Relaxed structures: CdZn6O7

One point defect at a time was put into CdZn6O7: O vacancy (site 2 of 4); Zn vacancy (site 2 of 3). The perfect cell has 42 atoms. Its lattice was held, and the atoms relaxed.

A neutral O vacancy (site 2 of 4) in CdZn6O7 (C2/m), 42-atom cell, relaxed in PBE:
41
Lattice="-5.1475 -4.6448 -0.0007 -5.1475 4.6448 -0.0007 0.9347 0 -9.3661" pbc="T T T"
Cd -4.503 0 -8.84
O -2.651 -1.548 -8.633
O -7.819 0 -8.588
O -2.651 1.548 -8.633
Zn -1.431 0 -7.953
Zn -6.594 -1.58 -7.947
Zn -6.594 1.58 -7.947
O -5.176 -3.093 -7.249
O -5.176 3.093 -7.249
Zn -3.691 -1.593 -6.585
Zn -8.885 0 -6.627
Zn -3.691 1.593 -6.585
O -7.481 -1.515 -6.01
O -2.4 0 -6.031
O -7.481 1.515 -6.01
Zn -6.048 -3.098 -5.311
Zn -6.09 0 -5.276
Zn -6.048 3.098 -5.311
O -4.689 -1.513 -4.759
O -4.689 1.513 -4.759
O -9.796 0 -4.699
Zn -3.242 -3.094 -4.007
Zn -3.253 0 -4.016
Zn -3.242 3.094 -4.007
O -1.84 -1.556 -3.464
O -1.84 1.556 -3.464
O -6.994 0 -3.418
Zn -0.484 0 -2.753
Zn -5.606 -1.522 -2.687
Zn -5.606 1.522 -2.687
O -4.181 -3.095 -2.149
O -4.165 0 -2.138
O -4.181 3.095 -2.149
Zn -2.849 -1.514 -1.381
Zn -7.928 0 -1.425
Zn -2.849 1.514 -1.381
O -6.665 -1.558 -0.879
O -1.493 0 -0.853
O -6.665 1.558 -0.879
Cd -5.162 -3.078 -0.025
Cd -5.162 3.078 -0.025

A neutral Zn vacancy (site 2 of 3) in CdZn6O7 (C2/m), 42-atom cell, spin-polarized, relaxed in PBE:
41
Lattice="-5.1475 -4.6448 -0.0007 -5.1475 4.6448 -0.0007 0.9347 0 -9.3661" pbc="T T T"
Cd -4.242 0 -9.333
O -7.932 0 -8.502
O -2.786 -1.538 -8.416
O -2.786 1.538 -8.416
Zn -6.589 -1.56 -7.961
Zn -6.589 1.56 -7.961
Zn -1.436 0 -7.933
O -5.22 -3.134 -7.3
O -5.22 3.134 -7.3
O -5.233 0 -7.231
Zn -8.916 0 -6.623
Zn -3.717 -1.501 -6.543
Zn -3.717 1.501 -6.543
O -7.53 -1.529 -5.953
O -2.245 0 -6.004
O -7.53 1.529 -5.953
Zn -6.136 -3.13 -5.333
Zn -6.051 0 -5.334
Zn -6.136 3.13 -5.333
O -4.759 -1.679 -4.816
O -4.759 1.679 -4.816
O -9.783 0 -4.647
Zn -3.245 -3.062 -4.058
Zn -3.245 3.062 -4.058
O -6.948 0 -3.388
O -1.677 -1.71 -3.322
O -1.677 1.71 -3.322
Zn -5.464 -1.479 -2.869
Zn -5.464 1.479 -2.869
Zn -0.564 0 -2.849
O -4.103 -3.069 -2.11
O -4.103 3.069 -2.11
O -4.274 0 -2.013
Zn -2.752 -1.537 -1.573
Zn -2.752 1.537 -1.573
Zn -7.887 0 -1.465
O -1.552 0 -0.878
O -6.794 -1.561 -0.61
O -6.794 1.561 -0.61
Cd -5.151 -3.078 -0.032
Cd -5.151 3.078 -0.032
